Relaxed structures: CaCu2O3

In CaCu2O3, one Ca atom in 8 was replaced by Co, Zn or Pd. All runs used one cell of 48 atoms, in which the atoms and the lattice relaxed.

CaCu2O3 (Pmmn), relaxed in HSE03:
{"group": "Pmmn", "origin": 2, "cell": {"a": 4.092, "b": 10.137, "c": 3.581}, "sites": [["Ca", "2a", 0.25, 0.25, 0.1053], ["Cu", "4e", 0.25, 0.5856, 0.3798], ["O", "2b", 0.25, 0.75, 0.1517], ["O", "4e", 0.25, 0.0843, 0.5887]]}

Co substituting for Ca in CaCu2O3 (Pmmn), 1 in 8, spin-polarized, relaxed in r2SCAN:
{"group": "Amm2", "cell": {"a": 10.006, "b": 8.105, "c": 14.051}, "sites": [["Ca", "2a", 0, 0, 0.2761], ["Ca", "2a", 0, 0, 0.5298], ["Ca", "2a", 0, 0, 0.7855], ["Ca", "4e", 0.5, 0.246, 0.2176], ["Ca", "4e", 0.5, 0.2494, 0.9671], ["Co", "2a", 0, 0, 0.0324], ["Cu", "4c", 0.3281, 0, 0.0862], ["Cu", "4c", 0.3306, 0, 0.3458], ["Cu", "4c", 0.3339, 0, 0.8414], ["Cu", "4c", 0.3348, 0, 0.5921], ["Cu", "8f", 0.161, 0.2495, 0.6532], ["Cu", "8f", 0.1627, 0.2454, 0.9142], ["O", "2b", 0.5, 0, 0.0334], ["O", "2b", 0.5, 0, 0.2881], ["O", "2b", 0.5, 0, 0.5306], ["O", "2b", 0.5, 0, 0.7792], ["O", "4c", 0.1499, 0, 0.1329], ["O", "4c", 0.1578, 0, 0.4026], ["O", "4c", 0.166, 0, 0.6512], ["O", "4c", 0.1682, 0, 0.9041], ["O", "4d", 0, 0.2256, 0.9824], ["O", "4d", 0, 0.2463, 0.7182], ["O", "8f", 0.3296, 0.2482, 0.3503], ["O", "8f", 0.3317, 0.249, 0.0977]]}

Co substituting for Ca in CaCu2O3 (Pmmn), 1 in 8, spin-polarized, relaxed in PBEsol (doubtful):
{"group": "Amm2", "cell": {"a": 9.913, "b": 8.076, "c": 14.059}, "sites": [["Ca", "2a", 0, 0, 0.2781], ["Ca", "2a", 0, 0, 0.5305], ["Ca", "2a", 0, 0, 0.7878], ["Ca", "4e", 0.5, 0.2439, 0.2156], ["Ca", "4e", 0.5, 0.2491, 0.9664], ["Co", "2a", 0, 0, 0.0343], ["Cu", "4c", 0.3259, 0, 0.084], ["Cu", "4c", 0.3301, 0, 0.3455], ["Cu", "4c", 0.3347, 0, 0.591], ["Cu", "4c", 0.3358, 0, 0.8397], ["Cu", "8f", 0.1597, 0.2496, 0.6542], ["Cu", "8f", 0.1624, 0.2459, 0.9158], ["O", "2b", 0.5, 0, 0.0355], ["O", "2b", 0.5, 0, 0.2899], ["O", "2b", 0.5, 0, 0.5305], ["O", "2b", 0.5, 0, 0.776], ["O", "4c", 0.1465, 0, 0.1303], ["O", "4c", 0.1575, 0, 0.4031], ["O", "4c", 0.1661, 0, 0.6513], ["O", "4c", 0.1712, 0, 0.9045], ["O", "4d", 0, 0.2222, 0.9842], ["O", "4d", 0, 0.2462, 0.7214], ["O", "8f", 0.3285, 0.2488, 0.8495], ["O", "8f", 0.3299, 0.2495, 0.0963]]}

Zn substituting for Ca in CaCu2O3 (Pmmn), 1 in 8, relaxed in r2SCAN:
{"group": "Amm2", "cell": {"a": 10.053, "b": 8.078, "c": 14.029}, "sites": [["Ca", "2a", 0, 0, 0.2777], ["Ca", "2a", 0, 0, 0.5302], ["Ca", "2a", 0, 0, 0.7874], ["Ca", "4e", 0.5, 0.2429, 0.2158], ["Ca", "4e", 0.5, 0.2486, 0.9666], ["Cu", "4c", 0.3272, 0, 0.087], ["Cu", "4c", 0.3299, 0, 0.3459], ["Cu", "4c", 0.3352, 0, 0.5916], ["Cu", "4c", 0.3363, 0, 0.8384], ["Cu", "8f", 0.1608, 0.2497, 0.6541], ["Cu", "8f", 0.1633, 0.2446, 0.9139], ["O", "2b", 0.5, 0, 0.0393], ["O", "2b", 0.5, 0, 0.2928], ["O", "2b", 0.5, 0, 0.5321], ["O", "2b", 0.5, 0, 0.7767], ["O", "4c", 0.1522, 0, 0.1372], ["O", "4c", 0.1589, 0, 0.4026], ["O", "4c", 0.1673, 0, 0.6506], ["O", "4c", 0.1734, 0, 0.9023], ["O", "4d", 0, 0.2266, 0.9798], ["O", "4d", 0, 0.2454, 0.7183], ["O", "8f", 0.3289, 0.2498, 0.3492], ["O", "8f", 0.3301, 0.2486, 0.5967], ["Zn", "2a", 0, 0, 0.0356]]}

Zn substituting for Ca in CaCu2O3 (Pmmn), 1 in 8, relaxed in PBEsol:
{"group": "Amm2", "cell": {"a": 9.933, "b": 8.064, "c": 14.136}, "sites": [["Ca", "2a", 0, 0, 0.2787], ["Ca", "2a", 0, 0, 0.5301], ["Ca", "2a", 0, 0, 0.7871], ["Ca", "4e", 0.5, 0.2438, 0.2156], ["Ca", "4e", 0.5, 0.2486, 0.9661], ["Cu", "4c", 0.3283, 0, 0.0863], ["Cu", "4c", 0.3307, 0, 0.3454], ["Cu", "4c", 0.3358, 0, 0.5906], ["Cu", "4c", 0.3368, 0, 0.8382], ["Cu", "8f", 0.1607, 0.2498, 0.6548], ["Cu", "8f", 0.1626, 0.2445, 0.9146], ["O", "2b", 0.5, 0, 0.0355], ["O", "2b", 0.5, 0, 0.2896], ["O", "2b", 0.5, 0, 0.5293], ["O", "2b", 0.5, 0, 0.7749], ["O", "4c", 0.1531, 0, 0.1379], ["O", "4c", 0.159, 0, 0.4027], ["O", "4c", 0.1671, 0, 0.6502], ["O", "4c", 0.1731, 0, 0.902], ["O", "4d", 0, 0.2266, 0.9819], ["O", "4d", 0, 0.2459, 0.72], ["O", "8f", 0.3287, 0.2493, 0.3496], ["O", "8f", 0.3307, 0.2486, 0.597], ["Zn", "2a", 0, 0, 0.0372]]}

Zn substituting for Ca in CaCu2O3 (Pmmn), 1 in 8, relaxed in HSE03 (doubtful: the cells may differ in a second way, such as a distortion that only some of them made, so their differences needn't come from the stated change):
{"group": "Amm2", "cell": {"a": 9.795, "b": 8.435, "c": 14.223}, "sites": [["Ca", "2a", 0, 0, 0.2697], ["Ca", "2a", 0, 0, 0.5198], ["Ca", "2a", 0, 0, 0.7754], ["Ca", "4e", 0.5, 0.2393, 0.2256], ["Ca", "4e", 0.5, 0.2488, 0.9751], ["Cu", "4c", 0.3275, 0, 0.087], ["Cu", "4c", 0.3292, 0, 0.349], ["Cu", "4c", 0.3378, 0, 0.5968], ["Cu", "4c", 0.3384, 0, 0.8445], ["Cu", "8f", 0.1619, 0.2499, 0.6512], ["Cu", "8f", 0.163, 0.2411, 0.9098], ["O", "2b", 0.5, 0, 0.0326], ["O", "2b", 0.5, 0, 0.2935], ["O", "2b", 0.5, 0, 0.5333], ["O", "2b", 0.5, 0, 0.7782], ["O", "4c", 0.1513, 0, 0.1333], ["O", "4c", 0.1562, 0, 0.3985], ["O", "4c", 0.1639, 0, 0.6484], ["O", "4c", 0.1668, 0, 0.8995], ["O", "4d", 0, 0.2279, 0.9789], ["O", "4d", 0, 0.2477, 0.7185], ["O", "8f", 0.3336, 0.2185, 0.8518], ["O", "8f", 0.3355, 0.2192, 0.6014], ["Zn", "2a", 0, 0, 0.0304]]}

Pd substituting for Ca in CaCu2O3 (Pmmn), 1 in 8, relaxed in r2SCAN:
{"group": "Amm2", "cell": {"a": 9.985, "b": 8.156, "c": 14.118}, "sites": [["Ca", "2a", 0, 0, 0.219], ["Ca", "2a", 0, 0, 0.4656], ["Ca", "2a", 0, 0, 0.725], ["Ca", "4e", 0.5, 0.2449, 0.7805], ["Ca", "4e", 0.5, 0.249, 0.5336], ["Cu", "4c", 0.3287, 0, 0.6552], ["Cu", "4c", 0.3328, 0, 0.912], ["Cu", "4c", 0.3338, 0, 0.1599], ["Cu", "4c", 0.3364, 0, 0.4073], ["Cu", "8f", 0.1618, 0.2486, 0.5863], ["Cu", "8f", 0.1625, 0.2474, 0.8455], ["O", "2b", 0.5, 0, 0.2216], ["O", "2b", 0.5, 0, 0.4683], ["O", "2b", 0.5, 0, 0.7068], ["O", "2b", 0.5, 0, 0.9687], ["O", "4c", 0.1574, 0, 0.5975], ["O", "4c", 0.1621, 0, 0.8578], ["O", "4c", 0.1658, 0, 0.099], ["O", "4c", 0.168, 0, 0.3491], ["O", "4d", 0, 0.2393, 0.0156], ["O", "4d", 0, 0.2477, 0.2824], ["O", "8f", 0.3279, 0.2424, 0.1507], ["O", "8f", 0.3327, 0.2495, 0.402], ["Pd", "2a", 0, 0, 0.9873]]}

Pd substituting for Ca in CaCu2O3 (Pmmn), 1 in 8, relaxed in PBEsol:
{"group": "Amm2", "cell": {"a": 9.884, "b": 8.16, "c": 14.083}, "sites": [["Ca", "2a", 0, 0, 0.2178], ["Ca", "2a", 0, 0, 0.4648], ["Ca", "2a", 0, 0, 0.7243], ["Ca", "4e", 0.5, 0.2457, 0.7806], ["Ca", "4e", 0.5, 0.2499, 0.0339], ["Cu", "4c", 0.3291, 0, 0.6556], ["Cu", "4c", 0.3309, 0, 0.9144], ["Cu", "4c", 0.3328, 0, 0.1589], ["Cu", "4c", 0.3372, 0, 0.4079], ["Cu", "8f", 0.1611, 0.2478, 0.5849], ["Cu", "8f", 0.1619, 0.248, 0.8453], ["O", "2b", 0.5, 0, 0.2215], ["O", "2b", 0.5, 0, 0.4713], ["O", "2b", 0.5, 0, 0.709], ["O", "2b", 0.5, 0, 0.9691], ["O", "4c", 0.1543, 0, 0.867], ["O", "4c", 0.157, 0, 0.5978], ["O", "4c", 0.1625, 0, 0.0956], ["O", "4c", 0.1687, 0, 0.3477], ["O", "4d", 0, 0.2394, 0.013], ["O", "4d", 0, 0.2477, 0.2805], ["O", "8f", 0.327, 0.2412, 0.1504], ["O", "8f", 0.3326, 0.2481, 0.4023], ["Pd", "2a", 0, 0, 0.9846]]}

Pd substituting for Ca in CaCu2O3 (Pmmn), 1 in 8, relaxed in HSE06 (doubtful: the cells may differ in a second way, such as a distortion that only some of them made, so their differences needn't come from the stated change):
{"group": "Amm2", "cell": {"a": 9.804, "b": 8.424, "c": 14.336}, "sites": [["Ca", "2a", 0, 0, 0.2682], ["Ca", "2a", 0, 0, 0.5233], ["Ca", "2a", 0, 0, 0.7708], ["Ca", "4e", 0.5, 0.2391, 0.2273], ["Ca", "4e", 0.5, 0.2497, 0.4746], ["Cu", "4c", 0.3282, 0, 0.3503], ["Cu", "4c", 0.3335, 0, 0.0891], ["Cu", "4c", 0.3376, 0, 0.5982], ["Cu", "4c", 0.3382, 0, 0.8438], ["Cu", "8f", 0.1632, 0.2488, 0.9089], ["Cu", "8f", 0.1643, 0.2459, 0.152], ["O", "2b", 0.5, 0, 0.0279], ["O", "2b", 0.5, 0, 0.2967], ["O", "2b", 0.5, 0, 0.5355], ["O", "2b", 0.5, 0, 0.7776], ["O", "4c", 0.1551, 0, 0.4], ["O", "4c", 0.1632, 0, 0.6468], ["O", "4c", 0.1639, 0, 0.8939], ["O", "4c", 0.1656, 0, 0.146], ["O", "4d", 0, 0.233, 0.981], ["O", "4d", 0, 0.2493, 0.2156], ["O", "8f", 0.3338, 0.219, 0.8519], ["O", "8f", 0.337, 0.2193, 0.6026], ["Pd", "2a", 0, 0, 0.0051]]}

Pd substituting for Ca in CaCu2O3 (Pmmn), 1 in 8, relaxed in HSE03 (doubtful: the cells may differ in a second way, such as a distortion that only some of them made, so their differences needn't come from the stated change):
{"group": "Amm2", "cell": {"a": 9.826, "b": 8.414, "c": 14.336}, "sites": [["Ca", "2a", 0, 0, 0.269], ["Ca", "2a", 0, 0, 0.5231], ["Ca", "2a", 0, 0, 0.7709], ["Ca", "4e", 0.5, 0.2398, 0.2272], ["Ca", "4e", 0.5, 0.2499, 0.4748], ["Cu", "4c", 0.3288, 0, 0.35], ["Cu", "4c", 0.3334, 0, 0.0897], ["Cu", "4c", 0.3375, 0, 0.5983], ["Cu", "4c", 0.3379, 0, 0.8433], ["Cu", "8f", 0.1636, 0.2491, 0.9089], ["Cu", "8f", 0.1639, 0.2457, 0.1521], ["O", "2b", 0.5, 0, 0.0293], ["O", "2b", 0.5, 0, 0.2961], ["O", "2b", 0.5, 0, 0.5359], ["O", "2b", 0.5, 0, 0.7776], ["O", "4c", 0.1558, 0, 0.4002], ["O", "4c", 0.1629, 0, 0.6465], ["O", "4c", 0.164, 0, 0.8936], ["O", "4c", 0.1654, 0, 0.1455], ["O", "4d", 0, 0.2333, 0.9803], ["O", "4d", 0, 0.249, 0.2158], ["O", "8f", 0.3343, 0.2202, 0.8523], ["O", "8f", 0.3366, 0.2206, 0.6026], ["Pd", "2a", 0, 0, 0.0044]]}
